Orthorhombic CuAsSe2 from first principles

The starting structure is a calculated one from the Open Quantum Materials Database.

How was it computed?
Our DFT code relaxed the cell in r2SCAN+D3(BJ), with our DFT code's soft PAW datasets, plane waves to 500 eV, Gaussian smearing of 0.02 eV. That geometry also served for the hybrid HSE06+D3(BJ) (VASP). A copy was also relaxed with rVV10 (our DFT code).

Computing times, on virtual CPUs of a shared AMD EPYC server
Method | k-points | One run
r2SCAN+D3(BJ) (our DFT code) | 4×7×2 | 65 s on 2 CPUs
r2SCAN+D3(BJ) (VASP) | 4×7×2 | not given
rVV10 (our DFT code) | 4×7×2 | 44 s on 2 CPUs
r2SCAN+rVV10 (our DFT code) | 4×7×2 | 43 s on 2 CPUs
TASK (VASP) | 4×7×2 | not given
HSE06+D3(BJ) (VASP) | 2×4×1 | not given
HSE12s+SOC (our DFT code) | 2×4×1 | 5 min on 6 CPUs
One run is the wall time to compute the 16-atom cell from scratch, at fixed geometry with those k-points, plus any analysis of its bands, orbitals and charges, which differs between methods.

What does the calculation predict?
Property | r2SCAN+D3(BJ) | HSE06+D3(BJ) | rVV10
Band gap (eV) | 0.34 | 0.96 | 0.16
Formation energy (eV/atom) | −0.130 | n/a | −0.101
Volume per atom (Å³) | 21.66 | n/a | 23.38
Bulk modulus (GPa) | n/a | n/a | 40
Harmonic-mean electron mass (m_e) | 0.309 | n/a | n/a

In r2SCAN+D3(BJ) the gap is indirect; the valence edge is mainly Se p and Cu d.

What has been measured?
A sample of this composition has been made, with a cell that fits R3m (Imamov et al., 1968).

What is known of its stability?
At 0 K, rVV10 finds no imaginary vibration at the zone centre.

Where are the atoms?
The crystal is orthorhombic (Pnma). Its primitive cell in extended XYZ format, in Å:
16
Lattice="6.1749 0 0 0 3.8102 0 0 0 14.729" pbc="T T T"
Cu 4.56 0.953 9.91
Cu 1.615 2.858 4.819
Cu 4.702 2.858 2.545
Cu 1.472 0.953 12.184
As 4.636 0.953 6.378
As 1.539 2.858 8.352
As 4.627 2.858 13.742
As 1.548 0.953 0.987
Se 3.915 0.953 1.364
Se 2.26 2.858 13.365
Se 5.348 2.858 8.729
Se 0.827 0.953 6
Se 5.285 0.953 12.177
Se 0.89 2.858 2.552
Se 3.977 2.858 4.813
Se 2.198 0.953 9.916